Relaxed structures: Ir5Rh4

Films of Ir5Rh4 with (001) faces were cut to different thicknesses. Each has the bulk's composition, and bare surfaces. The in-plane lattice was held at the bulk's, and all atoms relaxed.

Ir5Rh4 (Immm), relaxed in PBEsol:
{"group": "Immm", "cell": {"a": 2.692, "b": 8.079, "c": 11.426}, "sites": [["Ir", "2a", 0, 0, 0], ["Ir", "8l", 0, 0.3331, 0.3327], ["Rh", "4g", 0, 0.3318, 0], ["Rh", "4i", 0, 0, 0.3329]]}

The (001) surface of Ir5Rh4 (Immm), 5.7 Å film, relaxed in r2SCAN:
9
Lattice="2.7036 0 0 0 8.1148 0 0 0 16.8209" pbc="T T F"
Rh 0 0 6.555
Ir 0 2.703 6.598
Ir 0 5.411 6.598
Rh 1.352 1.327 8.41
Ir 1.352 4.057 8.41
Rh 1.352 6.788 8.41
Ir 0 2.703 10.223
Ir 0 5.411 10.223
Rh 0 0 10.266

The (001) surface of Ir5Rh4 (Immm), 5.7 Å film, relaxed in PBEsol:
9
Lattice="2.6917 0 0 0 8.0791 0 0 0 16.8209" pbc="T T F"
Rh 0 0 6.566
Ir 0 2.689 6.601
Ir 0 5.39 6.601
Rh 1.346 1.326 8.41
Ir 1.346 4.04 8.41
Rh 1.346 6.754 8.41
Ir 0 2.689 10.22
Ir 0 5.39 10.22
Rh 0 0 10.254

The (001) surface of Ir5Rh4 (Immm), 11.4 Å film, relaxed in r2SCAN:
18
Lattice="2.7036 0 0 0 8.1148 0 0 0 22.5291" pbc="T T F"
Rh 0 0 6.561
Ir 0 2.7 6.578
Ir 0 5.415 6.578
Rh 1.352 1.356 8.383
Ir 1.352 4.057 8.388
Rh 1.352 6.759 8.383
Rh 0 0 10.311
Ir 0 2.707 10.316
Ir 0 5.407 10.316
Ir 1.352 1.35 12.213
Rh 1.352 4.057 12.218
Ir 1.352 6.765 12.213
Ir 0 0 14.141
Rh 0 2.702 14.146
Rh 0 5.413 14.146
Ir 1.352 1.357 15.952
Rh 1.352 4.057 15.968
Ir 1.352 6.757 15.952

The (001) surface of Ir5Rh4 (Immm), 11.4 Å film, relaxed in PBEsol:
18
Lattice="2.6917 0 0 0 8.0791 0 0 0 22.5291" pbc="T T F"
Rh 0 0 6.582
Ir 0 2.686 6.592
Ir 0 5.393 6.592
Rh 1.346 1.35 8.396
Ir 1.346 4.04 8.398
Rh 1.346 6.729 8.396
Rh 0 0 10.314
Ir 0 2.694 10.317
Ir 0 5.385 10.317
Ir 1.346 1.346 12.212
Rh 1.346 4.04 12.215
Ir 1.346 6.734 12.212
Ir 0 0 14.131
Rh 0 2.69 14.133
Rh 0 5.389 14.133
Ir 1.346 1.354 15.937
Rh 1.346 4.04 15.947
Ir 1.346 6.725 15.937

The (001) surface of Ir5Rh4 (Immm), 17.1 Å film, relaxed in r2SCAN:
27
Lattice="2.7036 0 0 0 8.1148 0 0 0 28.2372" pbc="T T F"
Rh 0 0 6.544
Ir 0 2.701 6.564
Ir 0 5.414 6.564
Rh 1.352 1.354 8.368
Ir 1.352 4.057 8.375
Rh 1.352 6.761 8.368
Rh 0 0 10.306
Ir 0 2.705 10.302
Ir 0 5.41 10.302
Ir 1.352 1.354 12.207
Rh 1.352 4.057 12.211
Ir 1.352 6.761 12.207
Ir 0 0 14.119
Rh 0 2.692 14.119
Rh 0 5.423 14.119
Ir 1.352 1.354 16.03
Rh 1.352 4.057 16.026
Ir 1.352 6.761 16.03
Rh 0 0 17.932
Ir 0 2.705 17.935
Ir 0 5.41 17.935
Rh 1.352 1.354 19.87
Ir 1.352 4.057 19.862
Rh 1.352 6.761 19.87
Rh 0 0 21.693
Ir 0 2.701 21.674
Ir 0 5.414 21.674

The (001) surface of Ir5Rh4 (Immm), 17.1 Å film, relaxed in PBEsol:
27
Lattice="2.6917 0 0 0 8.0791 0 0 0 28.2372" pbc="T T F"
Rh 0 0 6.579
Ir 0 2.686 6.591
Ir 0 5.393 6.591
Rh 1.346 1.348 8.394
Ir 1.346 4.04 8.398
Rh 1.346 6.731 8.394
Rh 0 0 10.321
Ir 0 2.693 10.316
Ir 0 5.387 10.316
Ir 1.346 1.349 12.216
Rh 1.346 4.04 12.218
Ir 1.346 6.73 12.216
Ir 0 0 14.119
Rh 0 2.682 14.119
Rh 0 5.397 14.119
Ir 1.346 1.349 16.022
Rh 1.346 4.04 16.019
Ir 1.346 6.73 16.022
Rh 0 0 17.917
Ir 0 2.693 17.921
Ir 0 5.387 17.921
Rh 1.346 1.348 19.844
Ir 1.346 4.04 19.839
Rh 1.346 6.731 19.844
Ir 0 2.686 21.646
Ir 0 5.393 21.646
Rh 0 0 21.659

The (001) surface of Ir5Rh4 (Immm), 22.8 Å film, relaxed in r2SCAN:
36
Lattice="2.7036 0 0 0 8.1148 0 0 0 33.9454" pbc="T T F"
Rh 0 0 6.53
Ir 0 2.699 6.549
Ir 0 5.416 6.549
Rh 1.352 1.355 8.356
Ir 1.352 4.057 8.359
Rh 1.352 6.76 8.356
Rh 0 0 10.293
Ir 0 2.705 10.29
Ir 0 5.41 10.29
Ir 1.352 1.356 12.191
Rh 1.352 4.057 12.198
Ir 1.352 6.759 12.191
Ir 0 0 14.105
Rh 0 2.691 14.106
Rh 0 5.424 14.106
Ir 1.352 1.355 16.02
Rh 1.352 4.057 16.021
Ir 1.352 6.759 16.02
Rh 0 0 17.924
Ir 0 2.702 17.925
Ir 0 5.413 17.925
Rh 1.352 1.366 19.839
Ir 1.352 4.057 19.84
Rh 1.352 6.749 19.839
Rh 0 0 21.747
Ir 0 2.702 21.754
Ir 0 5.413 21.754
Ir 1.352 1.352 23.656
Rh 1.352 4.057 23.652
Ir 1.352 6.763 23.656
Ir 0 0 25.587
Rh 0 2.702 25.589
Rh 0 5.412 25.589
Ir 1.352 1.358 27.396
Rh 1.352 4.057 27.415
Ir 1.352 6.757 27.396

The (001) surface of Ir5Rh4 (Immm), 22.8 Å film, relaxed in PBEsol:
36
Lattice="2.6917 0 0 0 8.0791 0 0 0 33.9454" pbc="T T F"
Rh 0 0 6.576
Ir 0 2.685 6.588
Ir 0 5.394 6.588
Rh 1.346 1.349 8.393
Ir 1.346 4.04 8.393
Rh 1.346 6.73 8.393
Rh 0 0 10.32
Ir 0 2.693 10.315
Ir 0 5.386 10.315
Ir 1.346 1.35 12.211
Rh 1.346 4.04 12.216
Ir 1.346 6.729 12.211
Ir 0 0 14.117
Rh 0 2.681 14.119
Rh 0 5.398 14.119
Ir 1.346 1.35 16.023
Rh 1.346 4.04 16.025
Ir 1.346 6.729 16.023
Rh 0 0 17.921
Ir 0 2.689 17.922
Ir 0 5.39 17.922
Rh 1.346 1.358 19.827
Ir 1.346 4.04 19.828
Rh 1.346 6.721 19.827
Rh 0 0 21.729
Ir 0 2.689 21.734
Ir 0 5.39 21.734
Ir 1.346 1.347 23.63
Rh 1.346 4.04 23.626
Ir 1.346 6.732 23.63
Ir 0 0 25.553
Rh 0 2.691 25.553
Rh 0 5.389 25.553
Ir 1.346 1.355 27.357
Rh 1.346 4.04 27.369
Ir 1.346 6.725 27.357
